Relaxed structures: TiCoSb

One point defect at a time was put into TiCoSb: Ti vacancy; Co vacancy; F interstitial. The perfect cell has 24 atoms. Its lattice was held, and the atoms relaxed.

TiCoSb (F-43m), relaxed in r2SCAN+rVV10:
{"group": "F-43m", "cell": {"a": 5.836}, "sites": [["Co", "4d", 0.25, 0.25, 0.75], ["Sb", "4b", 0, 0, 0.5], ["Ti", "4a", 0, 0, 0]]}

A neutral Ti vacancy in TiCoSb (F-43m), 24-atom cell, spin-polarized, relaxed in r2SCAN:
{"group": "F-43m", "cell": {"a": 11.706}, "sites": [["Co", "16e", 0.1252, 0.1252, 0.1252], ["Co", "16e", 0.1255, 0.1255, 0.6255], ["Sb", "4c", 0.25, 0.25, 0.25], ["Sb", "4d", 0.25, 0.25, 0.75], ["Sb", "24f", 0, 0, 0.2493], ["Ti", "4b", 0, 0, 0.5], ["Ti", "24g", 0.0021, 0.25, 0.75]]}

A neutral Ti vacancy in TiCoSb (F-43m), 24-atom cell, spin-polarized, relaxed in PBE:
{"group": "F-43m", "cell": {"a": 11.785}, "sites": [["Co", "16e", 0.1255, 0.1255, 0.6255], ["Co", "16e", 0.1261, 0.1261, 0.1261], ["Sb", "4c", 0.25, 0.25, 0.25], ["Sb", "4d", 0.25, 0.25, 0.75], ["Sb", "24f", 0, 0, 0.2493], ["Ti", "4b", 0, 0, 0.5], ["Ti", "24g", 0.0021, 0.25, 0.75]]}

A neutral Ti vacancy in TiCoSb (F-43m), 24-atom cell, spin-polarized, relaxed in r2SCAN+rVV10:
{"group": "F-43m", "cell": {"a": 11.671}, "sites": [["Co", "16e", 0.1251, 0.1251, 0.1251], ["Co", "16e", 0.1255, 0.1255, 0.6255], ["Sb", "4c", 0.25, 0.25, 0.25], ["Sb", "4d", 0.25, 0.25, 0.75], ["Sb", "24f", 0, 0, 0.2492], ["Ti", "4b", 0, 0, 0.5], ["Ti", "24g", 0.0021, 0.25, 0.75]]}

A neutral Co vacancy in TiCoSb (F-43m), 24-atom cell, spin-polarized, relaxed in r2SCAN:
{"group": "F-43m", "cell": {"a": 11.706}, "sites": [["Co", "4c", 0.25, 0.25, 0.25], ["Co", "24f", 0, 0, 0.2511], ["Sb", "16e", 0.125, 0.125, 0.375], ["Sb", "16e", 0.126, 0.126, 0.874], ["Ti", "16e", 0.1249, 0.1249, 0.1249], ["Ti", "16e", 0.1275, 0.1275, 0.6275]]}

A neutral Co vacancy in TiCoSb (F-43m), 24-atom cell, spin-polarized, relaxed in PBE:
{"group": "F-43m", "cell": {"a": 11.785}, "sites": [["Co", "4c", 0.25, 0.25, 0.25], ["Co", "24f", 0, 0, 0.251], ["Sb", "16e", 0.1252, 0.1252, 0.3748], ["Sb", "16e", 0.1268, 0.1268, 0.8732], ["Ti", "16e", 0.1246, 0.1246, 0.1246], ["Ti", "16e", 0.1269, 0.1269, 0.6269]]}

A neutral Co vacancy in TiCoSb (F-43m), 24-atom cell, spin-polarized, relaxed in r2SCAN+rVV10:
{"group": "F-43m", "cell": {"a": 11.671}, "sites": [["Co", "4c", 0.25, 0.25, 0.25], ["Co", "24f", 0, 0, 0.2511], ["Sb", "16e", 0.1249, 0.1249, 0.3751], ["Sb", "16e", 0.1261, 0.1261, 0.8739], ["Ti", "16e", 0.1249, 0.1249, 0.1249], ["Ti", "16e", 0.1276, 0.1276, 0.6276]]}

A neutral F interstitial in TiCoSb (F-43m), 24-atom cell, spin-polarized, relaxed in r2SCAN:
{"group": "R3m", "cell": {"a": 8.277, "c": 20.275}, "sites": [["Co", "3a", 0, 0, 0.3721], ["Co", "3a", 0, 0, 0.867], ["Co", "9b", 0.0005, 0.5002, 0.8749], ["Co", "9b", 0.0024, 0.5012, 0.3781], ["F", "3a", 0, 0, 0.9612], ["Sb", "3a", 0, 0, 0.2492], ["Sb", "3a", 0, 0, 0.747], ["Sb", "9b", 0.0074, 0.5037, 0.2486], ["Sb", "9b", 0.1768, 0.3536, 0.085], ["Ti", "3a", 0, 0, 0.0475], ["Ti", "3a", 0, 0, 0.5024], ["Ti", "9b", 0.0002, 0.5001, 0.4996], ["Ti", "9b", 0.1688, 0.3376, 0.3317]]}

A neutral F interstitial in TiCoSb (F-43m), 24-atom cell, spin-polarized, relaxed in PBE:
{"group": "R3m", "cell": {"a": 8.333, "c": 20.413}, "sites": [["Co", "3a", 0, 0, 0.3718], ["Co", "3a", 0, 0, 0.867], ["Co", "9b", 0.0006, 0.5003, 0.8747], ["Co", "9b", 0.0031, 0.5016, 0.378], ["F", "3a", 0, 0, 0.9621], ["Sb", "3a", 0, 0, 0.249], ["Sb", "3a", 0, 0, 0.7474], ["Sb", "9b", 0.0071, 0.5036, 0.2485], ["Sb", "9b", 0.177, 0.3541, 0.0848], ["Ti", "3a", 0, 0, 0.0488], ["Ti", "3a", 0, 0, 0.5023], ["Ti", "9b", 0.1667, 0.3334, 0.8328], ["Ti", "9b", 0.1689, 0.3379, 0.3316]]}

A neutral F interstitial in TiCoSb (F-43m), 24-atom cell, spin-polarized, relaxed in r2SCAN+rVV10:
{"group": "R3m", "cell": {"a": 8.253, "c": 20.215}, "sites": [["Co", "3a", 0, 0, 0.372], ["Co", "3a", 0, 0, 0.8671], ["Co", "9b", 0.0005, 0.5003, 0.8748], ["Co", "9b", 0.0024, 0.5012, 0.378], ["F", "3a", 0, 0, 0.9614], ["Sb", "3a", 0, 0, 0.2491], ["Sb", "3a", 0, 0, 0.747], ["Sb", "9b", 0.0069, 0.5034, 0.2487], ["Sb", "9b", 0.1769, 0.3538, 0.0849], ["Ti", "3a", 0, 0, 0.0479], ["Ti", "3a", 0, 0, 0.5025], ["Ti", "9b", 0.0001, 0.5, 0.4996], ["Ti", "9b", 0.1688, 0.3376, 0.3316]]}
